Relaxed structures: Ti4Nb2C3N3

The amount of W in Ti4Nb2C3N3 was varied, by putting it in place of one Ti atom (site 4 of 4) in cells of 24 and 12 atoms. In each cell the atoms and the lattice relaxed.

Ti4Nb2C3N3 (Pm), relaxed in r2SCAN+SOC (VASP):
{"group": "Pm", "cell": {"a": 5.327, "b": 3.064, "c": 7.545, "beta": 90.2}, "sites": [["C", "1a", 0.998, 0, 0.5022], ["C", "1b", 0.1643, 0.5, 0.1769], ["C", "1b", 0.5027, 0.5, 0.5017], ["N", "1a", 0.3364, 0, 0.8228], ["N", "1a", 0.667, 0, 0.168], ["N", "1b", 0.8316, 0.5, 0.8294], ["Nb", "1a", 0.013, 0, 0.0036], ["Nb", "1b", 0.484, 0.5, 0.0013], ["Ti", "1a", 0.3314, 0, 0.3356], ["Ti", "1a", 0.6663, 0, 0.6599], ["Ti", "1b", 0.1683, 0.5, 0.6634], ["Ti", "1b", 0.8371, 0.5, 0.3353]]}

W substituting for Ti (site 4 of 4) in Ti4Nb2C3N3 (Pm), 12.5% W, relaxed in PBEsol (VASP):
24
Lattice="0 -6.0941 0 5.2827 -3.047 0.0008 0.0012 3.047 7.4884" pbc="T T T"
Nb 0.047 -6.092 0.015
Nb 2.597 -4.571 0.013
Nb 0.047 -3.049 0.015
N 3.52 -6.11 1.267
C 0.874 -4.571 1.313
N 3.52 -3.031 1.267
C 0.885 -1.524 1.321
Ti 4.401 -7.618 2.49
Ti 1.756 -3.045 2.507
Ti 1.756 -0.002 2.507
W 4.469 -4.571 2.577
C 2.662 -4.571 3.744
C 5.276 -6.091 3.757
C 5.276 -3.05 3.757
C 2.653 -1.524 3.753
Ti 0.872 -4.571 4.932
Ti 3.511 -3.043 4.965
Ti 0.902 -1.524 4.987
Ti 3.511 -0.004 4.965
N 4.389 -4.571 6.21
N 1.768 -3.044 6.169
N 4.394 -1.524 6.196
N 1.768 -0.003 6.169
Nb 2.55 1.524 7.485

W substituting for Ti (site 4 of 4) in Ti4Nb2C3N3 (Pm), 25% W, relaxed in PBEsol (VASP):
12
Lattice="0 -3.0485 0 -5.2891 0 -0.011 -0.0156 0 -7.5021" pbc="T T T"
Nb -5.259 0 -7.492
C -4.409 -1.524 -6.187
N -1.787 0 -6.249
W -0.832 -1.524 -4.955
Ti -3.547 0 -4.996
C -2.631 -1.524 -3.759
C -0.009 0 -3.731
Ti -4.403 -1.524 -2.547
Ti -1.778 0 -2.53
N -0.903 -1.524 -1.282
N -3.526 0 -1.339
Nb -2.745 -1.524 -0.011

W substituting for Ti (site 4 of 4) in Ti4Nb2C3N3 (Pm), 25% W, relaxed in r2SCAN+SOC (VASP):
12
Lattice="0 -3.0701 0 -5.3262 0 -0.012 -0.0169 0 -7.5707" pbc="T T T"
Nb -5.289 0 -7.548
N -1.802 0 -6.322
C -4.443 -1.535 -6.233
W -0.819 -1.535 -5.002
Ti -3.569 0 -5.039
C -2.642 -1.535 -3.793
C -0.009 0 -3.766
Ti -4.438 -1.535 -2.578
Ti -1.791 0 -2.558
N -3.548 0 -1.362
N -0.911 -1.535 -1.288
Nb -2.799 -1.535 -0.007
